Relaxed structures: MoMnFeAl

Films of MoMnFeAl with (110) faces were cut to different thicknesses. Each has the bulk's composition, and bare surfaces. The in-plane lattice was held at the bulk's, and all atoms relaxed.

The (110) surface of MoMnFeAl (F-43m), 4.1 Å film, spin-polarized, relaxed in PBEsol (GPAW):
8
Lattice="5.8043 0 0 0 4.1043 0 0 0 15.0477" pbc="T T F"
Al 0.039 2.052 6.223
Mo 2.855 2.052 6.539
Mn 4.33 0 6.577
Fe 1.481 0 6.677
Fe 4.384 2.052 8.371
Mo 5.758 0 8.508
Mn 1.428 2.052 8.47
Al 2.942 0 8.824

The (110) surface of MoMnFeAl (F-43m), 4.1 Å film, spin-polarized, relaxed in r2SCAN (VASP) (doubtful):
8
Lattice="5.8161 0 0 0 4.1126 0 0 0 15.0477" pbc="T T F"
Al 0.084 2.056 6.311
Mn 4.358 0 6.4
Mo 2.828 2.056 6.511
Fe 1.454 0 6.671
Fe 4.362 2.056 8.376
Mo 5.736 0 8.537
Mn 1.45 2.056 8.648
Al 2.992 0 8.737

The (110) surface of MoMnFeAl (F-43m), 6.1 Å film, spin-polarized, relaxed in PBEsol (GPAW):
12
Lattice="5.8043 0 0 0 4.1043 0 0 0 17.0954" pbc="T T F"
Al 0.042 2.052 6.306
Mn 4.332 0 6.451
Mo 2.835 2.052 6.536
Fe 1.476 0 6.639
Al 2.933 0 8.548
Mo 5.797 0 8.548
Mn 1.464 2.052 8.548
Fe 4.36 2.052 8.548
Fe 1.476 0 10.456
Mn 4.332 0 10.644
Mo 2.835 2.052 10.56
Al 0.042 2.052 10.79

The (110) surface of MoMnFeAl (F-43m), 8.2 Å film, spin-polarized, relaxed in PBEsol (GPAW):
16
Lattice="5.8043 0 0 0 4.1043 0 0 0 19.1431" pbc="T T F"
Al 0.024 2.052 6.311
Mn 4.303 0 6.462
Mo 2.85 2.052 6.521
Fe 1.488 0 6.619
Mo 0.011 0 8.529
Mn 1.464 2.052 8.509
Fe 4.352 2.052 8.504
Al 2.922 0 8.591
Fe 1.45 0 10.639
Mn 4.366 0 10.634
Al 0.02 2.052 10.553
Mo 2.913 2.052 10.614
Fe 4.39 2.052 12.524
Mo 5.752 0 12.622
Mn 1.401 2.052 12.681
Al 2.926 0 12.832

The (110) surface of MoMnFeAl (F-43m), 8.2 Å film, spin-polarized, relaxed in r2SCAN (VASP) (doubtful):
16
Lattice="5.8161 0 0 0 4.1126 0 0 0 19.1431" pbc="T T F"
Al 0.035 2.056 6.146
Mn 4.334 0 6.257
Mo 2.869 2.056 6.337
Fe 1.458 0 6.503
Mn 1.473 2.056 8.349
Fe 4.366 2.056 8.387
Mo 5.784 0 8.519
Al 2.945 0 8.584
Al 0.037 2.056 10.559
Mo 2.876 2.056 10.624
Fe 1.458 0 10.757
Mn 4.381 0 10.794
Fe 4.366 2.056 12.64
Mo 5.777 0 12.806
Mn 1.426 2.056 12.886
Al 2.943 0 12.998
